Crystal record: HfV2S4Se2 (P-3m1)

HfV2S4Se2 was derived from HfZr2S4Se2 (P-3m1; itself made from ZrS2 by substitution) by replacing Zr by V.

The geometry is from r2SCAN+D3(BJ) (our DFT code, 500 eV cutoff) under symmetry constraints. Values from rVV10 (our DFT code), the hybrid HSE06+D3(BJ) (our DFT code) and LDA (VASP) follow a separate relaxation.

Computing times, on virtual CPUs of a shared AMD EPYC server
Method | k-points | One run
r2SCAN+D3(BJ) (our DFT code) | 9×9×2 | 64 s on 1 CPU
rVV10 (our DFT code) | 9×9×2 | 42 s on 1 CPU
LDA (VASP) | 9×9×2 | not given
r2SCAN (VASP) | 9×9×2 | not given
HISS (our DFT code) | 5×5×1 | 90 s on 2 CPUs
HSE06+D3(BJ) (our DFT code) | 9×9×2 | 80 s on 8 CPUs
HSE06+SOC (VASP) | 5×5×1 | not given
PBEsol+DMFT (w2dynamics) | 12×12×2 | not given
One run is the wall time to compute the 9-atom cell from scratch, at fixed geometry with those k-points, plus any analysis of its bands, orbitals and charges, which differs between methods. DMFT's k-points and times are for primitive cells, which can have fewer atoms, and one run covers its bands and all the iterations of its loop.

r2SCAN+D3(BJ) tends to overstate a metal's moments. The formation energy's elemental references include the S8 molecule. HSE06+D3(BJ) (our DFT code): In tests on layered crystals, this functional made a layer's own lattice about 1% too small, and put the layers about 3% too close. The density of states is a broadened average over interpolated bands, and can be 20% or more from the value at the Fermi level itself. Bulk HfV2S4Se2 was computed with parallel spins. At its relaxed geometry under rVV10, the lower of two antiparallel starts ends within 15 meV per magnetic atom, so the true order is left open.

Formation energy (eV/atom): r2SCAN+D3(BJ) gives −1.237, rVV10 gives −1.070, HSE06+D3(BJ) gives −1.236
Spin moment per atom (μB): r2SCAN+D3(BJ) gives 0.23, rVV10 gives 0.23, HSE06+D3(BJ) gives 0.22, LDA gives 0.14
Volume per atom (Å³): r2SCAN+D3(BJ) gives 20.16, rVV10 gives 20.72, HSE06+D3(BJ) gives 19.05
Bulk modulus (GPa): rVV10 gives 40
Density of states at E_F (states/eV per atom): r2SCAN+D3(BJ) gives 0.35, rVV10 gives 0.41, LDA gives 0.53
Shear modulus (GPa): rVV10 gives 24

It has no band gap in r2SCAN+D3(BJ), and the states at the Fermi level are mainly V d. Dynamical mean-field theory (PBEsol+DMFT in w2dynamics; U = 4.9 eV and J = 0.64 eV on V d; a static U of 3 eV on S p and 3 eV on Se p) describes the paramagnet at 600 K. Such results depend on U and J, and some true Mott insulators stay metals. The paramagnet is a Fermi liquid. It has a mass enhancement of 1.8 and unscreened d moments of up to 0.8 μB.

At 0 K, r2SCAN+D3(BJ) finds no imaginary vibration at the zone centre.

Trigonal, P-3m1 (No. 164), with a = 3.452 Å, c = 17.582 Å
S 2d (1/3, 2/3, 0.0860), 2d (2/3, 1/3, 0.2511)
Se 2d (1/3, 2/3, 0.4131)
V 2c (0, 0, 0.3239)
Hf 1a (0, 0, 0)